Relaxed structures: CuAlTe2

One point defect at a time was put into CuAlTe2: Cu interstitial; Li interstitial. The perfect cell has 28 atoms. Its lattice was held, and the atoms relaxed.

A neutral Cu interstitial in CuAlTe2 (R3m), 28-atom cell, relaxed in PBEsol (GPAW):
29
Lattice="-6.3828 1.2284 6.8758 2.1276 -6.1418 6.8758 4.2552 4.9135 6.8758" pbc="T T T"
Te 0.066 -2.489 4.185
Te -2.051 1.192 4.209
Te 2.172 1.157 4.2
Al 0.023 -2.641 6.805
Cu -6.254 1.177 6.848
Al -2.093 1.166 6.774
Al 2.105 1.234 6.756
Te 2.235 -3.757 7.92
Te 0.04 -0.085 7.866
Te -4.224 0.02 7.886
Te 2.252 3.632 7.9
Cu 4.368 -0.058 10.245
Cu 2.207 -3.707 10.525
Cu -4.167 -0.071 10.488
Cu 0.069 -0.008 10.477
Cu -2.098 3.605 10.48
Cu 2.175 3.649 10.499
Cu -2.057 -3.694 10.588
Te 2.189 -1.254 11.078
Te -2.031 -1.246 11.114
Te 0.053 2.435 11.079
Al 4.579 -0.193 12.63
Al 0.047 2.54 13.635
Al -2.072 -1.317 13.666
Al 2.279 -1.168 13.697
Te -2.09 1.214 14.614
Te 0.1 -2.496 14.745
Te 2.055 1.265 14.862
Te 0.124 -0.099 17.993

A neutral Li interstitial in CuAlTe2 (R3m), 28-atom cell, relaxed in PBEsol (GPAW):
{"group": "R3", "cell": {"a": 11.258, "c": 20.627}, "sites": [["Al", "3a", 0, 0, 0.9885], ["Al", "9b", 0.0482, 0.8103, 0.6579], ["Al", "9b", 0.1431, 0.4307, 0.993], ["Cu", "3a", 0, 0, 0.5088], ["Cu", "9b", 0.0486, 0.8082, 0.176], ["Cu", "9b", 0.146, 0.4289, 0.5053], ["Li", "3a", 0, 0, 0.1432], ["Te", "3a", 0, 0, 0.3818], ["Te", "3a", 0, 0, 0.8654], ["Te", "9b", 0.0477, 0.8101, 0.0466], ["Te", "9b", 0.0484, 0.8105, 0.5343], ["Te", "9b", 0.1395, 0.4238, 0.8687], ["Te", "9b", 0.1439, 0.4292, 0.3796]]}
